Relaxed structures: Ti5NbC3N3

In Ti5NbC3N3, one N atom in 12 (site 3 of 3) was replaced by O, F or P. All runs used one cell of 48 atoms, in which the atoms and the lattice relaxed.

Ti5NbC3N3 (P3m1), relaxed in r2SCAN:
{"group": "P3m1", "cell": {"a": 3.042, "c": 14.99}, "sites": [["C", "1a", 0, 0, 0.2473], ["C", "1b", "1/3", "2/3", 0.9174], ["C", "1c", "2/3", "1/3", 0.5888], ["N", "1a", 0, 0, 0.7528], ["N", "1b", "1/3", "2/3", 0.4119], ["N", "1c", "2/3", "1/3", 0.0823], ["Nb", "1a", 0, 0, 0.5024], ["Ti", "1a", 0, 0, 0.9992], ["Ti", "1b", "1/3", "2/3", 0.1653], ["Ti", "1b", "1/3", "2/3", 0.6686], ["Ti", "1c", "2/3", "1/3", 0.328], ["Ti", "1c", "2/3", "1/3", 0.8362]]}

Ti5NbC3N3 (P3m1), relaxed in PBEsol:
{"group": "P3m1", "cell": {"a": 3.022, "c": 14.869}, "sites": [["C", "1a", 0, 0, 0.7528], ["C", "1b", "1/3", "2/3", 0.4111], ["C", "1c", "2/3", "1/3", 0.0825], ["N", "1a", 0, 0, 0.2472], ["N", "1b", "1/3", "2/3", 0.9177], ["N", "1c", "2/3", "1/3", 0.5884], ["Nb", "1a", 0, 0, 0.4982], ["Ti", "1a", 0, 0, 0.0004], ["Ti", "1b", "1/3", "2/3", 0.1641], ["Ti", "1b", "1/3", "2/3", 0.6716], ["Ti", "1c", "2/3", "1/3", 0.3308], ["Ti", "1c", "2/3", "1/3", 0.8351]]}

Ti5NbC3N3 (P3m1), relaxed in r2SCAN+D3(BJ)-ATM:
{"group": "P3m1", "cell": {"a": 3.035, "c": 14.955}, "sites": [["C", "1a", 0, 0, 0.7528], ["C", "1b", "1/3", "2/3", 0.4111], ["C", "1c", "2/3", "1/3", 0.0826], ["N", "1a", 0, 0, 0.2472], ["N", "1b", "1/3", "2/3", 0.9178], ["N", "1c", "2/3", "1/3", 0.5883], ["Nb", "1a", 0, 0, 0.4976], ["Ti", "1a", 0, 0, 0.0008], ["Ti", "1b", "1/3", "2/3", 0.1638], ["Ti", "1b", "1/3", "2/3", 0.672], ["Ti", "1c", "2/3", "1/3", 0.3313], ["Ti", "1c", "2/3", "1/3", 0.8348]]}

O substituting for N (site 3 of 3) in Ti5NbC3N3 (P3m1), 1 in 12, relaxed in r2SCAN:
{"group": "P3m1", "cell": {"a": 6.089, "c": 14.996}, "sites": [["C", "1a", 0, 0, 0.2471], ["C", "1b", "1/3", "2/3", 0.59], ["C", "1c", "2/3", "1/3", 0.9177], ["C", "3d", 0.1662, 0.3324, 0.9172], ["C", "3d", 0.3331, 0.1666, 0.5887], ["C", "3d", 0.5001, 0.0003, 0.2473], ["N", "1b", "1/3", "2/3", 0.0825], ["N", "1c", "2/3", "1/3", 0.4129], ["N", "3d", 0.1657, 0.3314, 0.4112], ["N", "3d", 0.333, 0.1665, 0.0824], ["N", "3d", 0.5003, 0.0005, 0.7531], ["Nb", "1a", 0, 0, 0.5033], ["Nb", "3d", 0.0074, 0.5037, 0.5025], ["O", "1a", 0, 0, 0.7522], ["Ti", "1a", 0, 0, 0.9987], ["Ti", "1b", "1/3", "2/3", 0.3277], ["Ti", "1b", "1/3", "2/3", 0.8359], ["Ti", "1c", "2/3", "1/3", 0.1658], ["Ti", "1c", "2/3", "1/3", 0.6682], ["Ti", "3d", 0.0003, 0.5001, 0.9995], ["Ti", "3d", 0.1665, 0.333, 0.1652], ["Ti", "3d", 0.172, 0.3439, 0.6661], ["Ti", "3d", 0.3323, 0.1662, 0.3281], ["Ti", "3d", 0.3409, 0.1704, 0.8381]]}

O substituting for N (site 3 of 3) in Ti5NbC3N3 (P3m1), 1 in 12, relaxed in PBEsol:
{"group": "P3m1", "cell": {"a": 6.048, "c": 14.875}, "sites": [["C", "1a", 0, 0, 0.247], ["C", "1b", "1/3", "2/3", 0.5893], ["C", "1c", "2/3", "1/3", 0.9179], ["C", "3d", 0.1663, 0.3325, 0.9172], ["C", "3d", 0.333, 0.1665, 0.5888], ["C", "3d", 0.5001, 0.0002, 0.2473], ["N", "1b", "1/3", "2/3", 0.0824], ["N", "1c", "2/3", "1/3", 0.4126], ["N", "3d", 0.1659, 0.3319, 0.4112], ["N", "3d", 0.3331, 0.1665, 0.0824], ["N", "3d", 0.5002, 0.0004, 0.753], ["Nb", "1a", 0, 0, 0.5024], ["Nb", "3d", 0.0048, 0.5024, 0.5019], ["O", "1a", 0, 0, 0.7522], ["Ti", "1a", 0, 0, 0.9991], ["Ti", "1b", "1/3", "2/3", 0.3283], ["Ti", "1b", "1/3", "2/3", 0.8356], ["Ti", "1c", "2/3", "1/3", 0.1654], ["Ti", "1c", "2/3", "1/3", 0.6691], ["Ti", "3d", 0.0002, 0.5001, 0.9998], ["Ti", "3d", 0.1666, 0.3331, 0.1649], ["Ti", "3d", 0.1715, 0.343, 0.6669], ["Ti", "3d", 0.3324, 0.1662, 0.3283], ["Ti", "3d", 0.3405, 0.1703, 0.8377]]}

O substituting for N (site 3 of 3) in Ti5NbC3N3 (P3m1), 1 in 12, relaxed in r2SCAN+D3(BJ)-ATM:
{"group": "P3m1", "cell": {"a": 6.074, "c": 14.962}, "sites": [["C", "1a", 0, 0, 0.247], ["C", "1b", "1/3", "2/3", 0.59], ["C", "1c", "2/3", "1/3", 0.9177], ["C", "3d", 0.1662, 0.3324, 0.9172], ["C", "3d", 0.3331, 0.1666, 0.5888], ["C", "3d", 0.5001, 0.0003, 0.2473], ["N", "1b", "1/3", "2/3", 0.0824], ["N", "1c", "2/3", "1/3", 0.4127], ["N", "3d", 0.1658, 0.3315, 0.4111], ["N", "3d", 0.333, 0.1665, 0.0824], ["N", "3d", 0.5003, 0.0005, 0.7531], ["Nb", "1a", 0, 0, 0.5032], ["Nb", "3d", 0.0069, 0.5034, 0.5024], ["O", "1a", 0, 0, 0.7523], ["Ti", "1a", 0, 0, 0.9988], ["Ti", "1b", "1/3", "2/3", 0.3278], ["Ti", "1b", "1/3", "2/3", 0.8359], ["Ti", "1c", "2/3", "1/3", 0.1657], ["Ti", "1c", "2/3", "1/3", 0.6684], ["Ti", "3d", 0.0003, 0.5001, 0.9995], ["Ti", "3d", 0.1665, 0.3331, 0.1651], ["Ti", "3d", 0.1718, 0.3436, 0.6663], ["Ti", "3d", 0.3324, 0.1662, 0.328], ["Ti", "3d", 0.3407, 0.1704, 0.8381]]}

F substituting for N (site 3 of 3) in Ti5NbC3N3 (P3m1), 1 in 12, relaxed in r2SCAN:
{"group": "P3m1", "cell": {"a": 6.103, "c": 15.027}, "sites": [["C", "1a", 0, 0, 0.2473], ["C", "1b", "1/3", "2/3", 0.586], ["C", "1c", "2/3", "1/3", 0.9204], ["C", "3d", 0.1657, 0.3315, 0.9171], ["C", "3d", 0.3318, 0.1659, 0.589], ["C", "3d", 0.5001, 0.0003, 0.2473], ["F", "1a", 0, 0, 0.7515], ["N", "1b", "1/3", "2/3", 0.0831], ["N", "1c", "2/3", "1/3", 0.4125], ["N", "3d", 0.1658, 0.3316, 0.4112], ["N", "3d", 0.3322, 0.1661, 0.083], ["N", "3d", 0.5002, 0.0004, 0.7531], ["Nb", "1a", 0, 0, 0.5034], ["Nb", "3d", 0.0042, 0.5021, 0.5017], ["Ti", "1a", 0, 0, 0.9984], ["Ti", "1b", "1/3", "2/3", 0.3276], ["Ti", "1b", "1/3", "2/3", 0.8358], ["Ti", "1c", "2/3", "1/3", 0.1662], ["Ti", "1c", "2/3", "1/3", 0.6684], ["Ti", "3d", 0.0011, 0.5005, 0.0005], ["Ti", "3d", 0.1666, 0.3331, 0.1652], ["Ti", "3d", 0.1777, 0.3555, 0.6628], ["Ti", "3d", 0.3324, 0.1662, 0.3274], ["Ti", "3d", 0.3529, 0.1764, 0.8415]]}

F substituting for N (site 3 of 3) in Ti5NbC3N3 (P3m1), 1 in 12, relaxed in PBEsol:
{"group": "P3m1", "cell": {"a": 6.063, "c": 14.903}, "sites": [["C", "1a", 0, 0, 0.2472], ["C", "1b", "1/3", "2/3", 0.5857], ["C", "1c", "2/3", "1/3", 0.9207], ["C", "3d", 0.1658, 0.3316, 0.9171], ["C", "3d", 0.3318, 0.1659, 0.589], ["C", "3d", 0.5001, 0.0002, 0.2472], ["F", "1a", 0, 0, 0.7518], ["N", "1b", "1/3", "2/3", 0.083], ["N", "1c", "2/3", "1/3", 0.4121], ["N", "3d", 0.1658, 0.3316, 0.4111], ["N", "3d", 0.3323, 0.1662, 0.083], ["N", "3d", 0.5002, 0.0004, 0.7531], ["Nb", "1a", 0, 0, 0.5027], ["Nb", "3d", 0.0028, 0.5014, 0.5012], ["Ti", "1a", 0, 0, 0.9987], ["Ti", "1b", "1/3", "2/3", 0.3281], ["Ti", "1b", "1/3", "2/3", 0.8355], ["Ti", "1c", "2/3", "1/3", 0.1658], ["Ti", "1c", "2/3", "1/3", 0.6693], ["Ti", "3d", 0.0011, 0.5006, 0.0009], ["Ti", "3d", 0.1666, 0.3332, 0.1648], ["Ti", "3d", 0.1776, 0.3552, 0.6635], ["Ti", "3d", 0.3324, 0.1662, 0.3277], ["Ti", "3d", 0.3526, 0.1763, 0.841]]}

F substituting for N (site 3 of 3) in Ti5NbC3N3 (P3m1), 1 in 12, relaxed in r2SCAN+D3(BJ)-ATM:
{"group": "P3m1", "cell": {"a": 6.089, "c": 14.99}, "sites": [["C", "1a", 0, 0, 0.2472], ["C", "1b", "1/3", "2/3", 0.5861], ["C", "1c", "2/3", "1/3", 0.9204], ["C", "3d", 0.1657, 0.3315, 0.9171], ["C", "3d", 0.3318, 0.1659, 0.5891], ["C", "3d", 0.5001, 0.0003, 0.2473], ["F", "1a", 0, 0, 0.7516], ["N", "1b", "1/3", "2/3", 0.0831], ["N", "1c", "2/3", "1/3", 0.4124], ["N", "3d", 0.1658, 0.3316, 0.4111], ["N", "3d", 0.3323, 0.1661, 0.0829], ["N", "3d", 0.5002, 0.0004, 0.7532], ["Nb", "1a", 0, 0, 0.5034], ["Nb", "3d", 0.0039, 0.502, 0.5017], ["Ti", "1a", 0, 0, 0.9984], ["Ti", "1b", "1/3", "2/3", 0.3276], ["Ti", "1b", "1/3", "2/3", 0.8359], ["Ti", "1c", "2/3", "1/3", 0.1661], ["Ti", "1c", "2/3", "1/3", 0.6685], ["Ti", "3d", 0.0011, 0.5005, 0.0005], ["Ti", "3d", 0.1666, 0.3331, 0.1651], ["Ti", "3d", 0.1776, 0.3552, 0.663], ["Ti", "3d", 0.3324, 0.1662, 0.3274], ["Ti", "3d", 0.3527, 0.1763, 0.8414]]}

P substituting for N (site 3 of 3) in Ti5NbC3N3 (P3m1), 1 in 12, relaxed in r2SCAN:
{"group": "P3m1", "cell": {"a": 6.135, "c": 15.094}, "sites": [["C", "1a", 0, 0, 0.2473], ["C", "1b", "1/3", "2/3", 0.5826], ["C", "1c", "2/3", "1/3", 0.9236], ["C", "3d", 0.1675, 0.335, 0.9204], ["C", "3d", 0.335, 0.1675, 0.5853], ["C", "3d", 0.5001, 0.0003, 0.2475], ["N", "1b", "1/3", "2/3", 0.0845], ["N", "1c", "2/3", "1/3", 0.4106], ["N", "3d", 0.0001, 0.5, 0.7528], ["N", "3d", 0.1658, 0.3316, 0.41], ["N", "3d", 0.3324, 0.1662, 0.0842], ["Nb", "1a", 0, 0, 0.5005], ["Nb", "3d", 0.0033, 0.5017, 0.4994], ["P", "1a", 0, 0, 0.752], ["Ti", "1a", 0, 0, 0.0015], ["Ti", "1b", "1/3", "2/3", 0.3272], ["Ti", "1b", "1/3", "2/3", 0.8373], ["Ti", "1c", "2/3", "1/3", 0.1666], ["Ti", "1c", "2/3", "1/3", 0.6663], ["Ti", "3d", 0.0027, 0.5014, 0.0022], ["Ti", "3d", 0.1664, 0.3327, 0.1662], ["Ti", "3d", 0.1767, 0.3534, 0.6623], ["Ti", "3d", 0.332, 0.166, 0.3274], ["Ti", "3d", 0.3508, 0.1754, 0.8422]]}

P substituting for N (site 3 of 3) in Ti5NbC3N3 (P3m1), 1 in 12, relaxed in PBEsol:
{"group": "P3m1", "cell": {"a": 6.092, "c": 14.972}, "sites": [["C", "1a", 0, 0, 0.2472], ["C", "1b", "1/3", "2/3", 0.5819], ["C", "1c", "2/3", "1/3", 0.9239], ["C", "3d", 0.1674, 0.3347, 0.9202], ["C", "3d", 0.3345, 0.1673, 0.5857], ["C", "3d", 0.5001, 0.0002, 0.2474], ["N", "1b", "1/3", "2/3", 0.0846], ["N", "1c", "2/3", "1/3", 0.4101], ["N", "3d", 0, 0.5, 0.7528], ["N", "3d", 0.1659, 0.3319, 0.4099], ["N", "3d", 0.3325, 0.1662, 0.0842], ["Nb", "1a", 0, 0, 0.4998], ["Nb", "3d", 0.001, 0.5005, 0.4988], ["P", "1a", 0, 0, 0.7521], ["Ti", "1a", 0, 0, 0.0019], ["Ti", "1b", "1/3", "2/3", 0.3278], ["Ti", "1b", "1/3", "2/3", 0.837], ["Ti", "1c", "2/3", "1/3", 0.1661], ["Ti", "1c", "2/3", "1/3", 0.6672], ["Ti", "3d", 0.0028, 0.5014, 0.0027], ["Ti", "3d", 0.1664, 0.3328, 0.1659], ["Ti", "3d", 0.1768, 0.3536, 0.6626], ["Ti", "3d", 0.3321, 0.1661, 0.3277], ["Ti", "3d", 0.3513, 0.1757, 0.8422]]}

P substituting for N (site 3 of 3) in Ti5NbC3N3 (P3m1), 1 in 12, relaxed in r2SCAN+D3(BJ)-ATM:
{"group": "P3m1", "cell": {"a": 6.12, "c": 15.058}, "sites": [["C", "1a", 0, 0, 0.2472], ["C", "1b", "1/3", "2/3", 0.5826], ["C", "1c", "2/3", "1/3", 0.9236], ["C", "3d", 0.1675, 0.335, 0.9203], ["C", "3d", 0.335, 0.1675, 0.5855], ["C", "3d", 0.5001, 0.0003, 0.2474], ["N", "1b", "1/3", "2/3", 0.0845], ["N", "1c", "2/3", "1/3", 0.4105], ["N", "3d", 0.0001, 0.5, 0.7529], ["N", "3d", 0.1658, 0.3316, 0.4099], ["N", "3d", 0.3324, 0.1662, 0.0842], ["Nb", "1a", 0, 0, 0.5004], ["Nb", "3d", 0.0029, 0.5014, 0.4994], ["P", "1a", 0, 0, 0.752], ["Ti", "1a", 0, 0, 0.0016], ["Ti", "1b", "1/3", "2/3", 0.3273], ["Ti", "1b", "1/3", "2/3", 0.8373], ["Ti", "1c", "2/3", "1/3", 0.1664], ["Ti", "1c", "2/3", "1/3", 0.6664], ["Ti", "3d", 0.0027, 0.5014, 0.0023], ["Ti", "3d", 0.1664, 0.3327, 0.1662], ["Ti", "3d", 0.1766, 0.3533, 0.6623], ["Ti", "3d", 0.3321, 0.166, 0.3273], ["Ti", "3d", 0.3507, 0.1754, 0.8423]]}
